OsNi2Si (Fm-3m)

This crystal was built from FeNi2Si (Fm-3m; itself made from Co2FeSi by substitution) by replacing Fe by Os.

How was it computed?
We optimised the atoms and lattice with plane-wave PBEsol in Quantum ESPRESSO, keeping the symmetry. We then ran LAK (VASP) on the result. For comparison we relaxed it with the machine-learned potential SevenNet-l3i5.

Computing times, on virtual CPUs of a shared server
Method | k-points | One run
PBEsol (Quantum ESPRESSO) | 12×12×12 | 3.1 min on 1 CPU
LAK (VASP) | 12×12×12 | not given
SevenNet-l3i5 | n/a | 2.9 s on 1 CPU
One run is the wall time to compute the 4-atom cell from scratch, at fixed geometry with those k-points, plus any analysis of its bands, orbitals and charges, which differs between methods.

A machine-learned potential finds that this structure, once disturbed, distorts and gains at least 254 meV per atom. The density of states is a broadened average over interpolated bands, and can be 20% or more from the value at the Fermi level itself. The properties listed below are for a state with no moment on Ni. The Fermi velocity is from interpolated bands, which at times puts it 10 to 20% too low.

Where are the atoms?
{"space_group": "Fm-3m (No. 225)", "abc_angstrom": [5.716, 5.716, 5.716], "angles": [90, 90, 90], "sites": [["Si", "4b", 0, 0, 0.5], ["Os", "4a", 0, 0, 0], ["Ni", "8c", 0.25, 0.25, 0.25]]}

What does the calculation predict?
Formation energy (eV/atom): PBEsol gives 0.083, SevenNet-l3i5 gives 0.170
Volume per atom (Å³): PBEsol gives 11.67, SevenNet-l3i5 gives 12.18
Density of states at E_F (states/eV per atom): PBEsol gives 1.05, LAK gives 0.83
Mean Fermi velocity (10⁵ m/s): PBEsol gives 2.1, LAK gives 2.4

It has no band gap in PBEsol, and the states at the Fermi level are mainly Os d and Ni d.

What is known of its stability?
At 0 K, SevenNet-l3i5 finds it unstable against strain. In PBEsol it is unstable against its elements.